Relaxed structures: MnPt

In MnPt, every Pt atom was replaced by Ni or Ru. Each began in the structure of MnPt, and the atoms and the lattice relaxed within its symmetry.

MnPt (Pmma), spin-polarized, relaxed in r2SCAN:
{"group": "Pmma", "cell": {"a": 4.478, "b": 2.834, "c": 4.67}, "sites": [["Mn", "2e", 0.25, 0, 0.1951], ["Pt", "2f", 0.25, 0.5, 0.6952]]}

MnNi (P4/mmm), spin-polarized, relaxed in HSE06:
{"group": "P4/mmm", "cell": {"a": 2.763, "c": 3.371}, "sites": [["Mn", "1a", 0, 0, 0], ["Ni", "1d", 0.5, 0.5, 0.5]]}

MnRu (Pmma), relaxed in r2SCAN:
{"group": "Pmma", "cell": {"a": 4.084, "b": 2.63, "c": 4.478}, "sites": [["Mn", "2e", 0.25, 0, 0.1596], ["Ru", "2f", 0.25, 0.5, 0.6822]]}

MnRu (Pmma), relaxed in PBEsol:
{"group": "Pmma", "cell": {"a": 4.075, "b": 2.617, "c": 4.461}, "sites": [["Mn", "2e", 0.25, 0, 0.1604], ["Ru", "2f", 0.25, 0.5, 0.6809]]}

MnRu (Pmma), relaxed in HSE06:
{"group": "Pmma", "cell": {"a": 4.032, "b": 2.613, "c": 4.46}, "sites": [["Mn", "2e", 0.25, 0, 0.1554], ["Ru", "2f", 0.25, 0.5, 0.6827]]}

MnNi (Pmma), held on the lattice of MnPt, spin-polarized, relaxed in r2SCAN:
{"group": "Pmma", "cell": {"a": 4.478, "b": 2.835, "c": 4.672}, "sites": [["Mn", "2e", 0.25, 0, 0.2054], ["Ni", "2f", 0.25, 0.5, 0.6843]]}

MnNi (Pmma), held on the lattice of MnPt, spin-polarized, relaxed in PBEsol:
{"group": "Pmma", "cell": {"a": 4.326, "b": 2.739, "c": 4.655}, "sites": [["Mn", "2e", 0.25, 0, 0.1874], ["Ni", "2f", 0.25, 0.5, 0.6723]]}
